Tetragonal Zr6WPt from first principles

This crystal was derived from Nb6WPt (I4/mmm) by replacing Nb by Zr.

The geometry is from r2SCAN (our DFT code, 500 eV cutoff) under symmetry constraints. Values from the hybrid HSE06 (our DFT code), PBEsol (our DFT code) and the machine-learned potential MACE-MPA-0 follow a separate relaxation.

Computing times, on virtual CPUs of a shared AMD EPYC server
Method | k-points | One run
r2SCAN (our DFT code) | 8×8×8 | 58 s on 1 CPU
PBEsol (our DFT code) | 8×8×8 | 49 s on 1 CPU
r2SCAN-L (VASP) | 8×8×8 | not given
r2SCAN+D3(BJ)+SOC (our DFT code) | 8×8×8 | 81 s on 2 CPUs
HSE06 (our DFT code) | 7×7×7 | 45 s on 8 CPUs
MACE-MPA-0 | n/a | under 1 s on 1 CPU
One run is the wall time to compute the 8-atom cell from scratch, at fixed geometry with those k-points, plus any analysis of its bands, orbitals and charges, which differs between methods.

HSE06 tends to make a metal's bands too wide and its moments too large, so a GGA is often nearer to measurement. The density of states is a broadened average over interpolated bands, and can be 20% or more from the value at the Fermi level itself.

data_Zr6WPt
_symmetry_space_group_name_H-M 'I4/mmm'
_symmetry_Int_Tables_number 139
_cell_length_a 4.712
_cell_length_b 4.712
_cell_length_c 14.946
_cell_angle_alpha 90
_cell_angle_beta 90
_cell_angle_gamma 90
loop_
_atom_site_label
_atom_site_fract_x
_atom_site_fract_y
_atom_site_fract_z
Zr1 0 0 0.243
Zr2 0 0.5 0.1106
W1 0 0 0
Pt1 0 0 0.5

Property | r2SCAN | HSE06 | PBEsol | MACE-MPA-0
Formation energy (eV/atom) | −0.203 | −0.183 | −0.211 | −0.205
Volume per atom (Å³) | 20.74 | 20.65 | 19.98 | 20.76
Bulk modulus (GPa) | n/a | 119 | 123 | 127
Density of states at E_F (states/eV per atom) | 1.04 | 0.79 | 1.09 | n/a
Shear modulus (GPa) | n/a | n/a | 47 | 41
Debye temperature from elasticity (K) | n/a | n/a | 272 | 257
Highest phonon at Γ (cm⁻¹) | 203 | 211 | 201 | 176

It has no band gap in r2SCAN, and the states at the Fermi level are mainly Zr d. It has none in HSE06 either.

At 0 K, r2SCAN finds no imaginary vibration at the zone centre.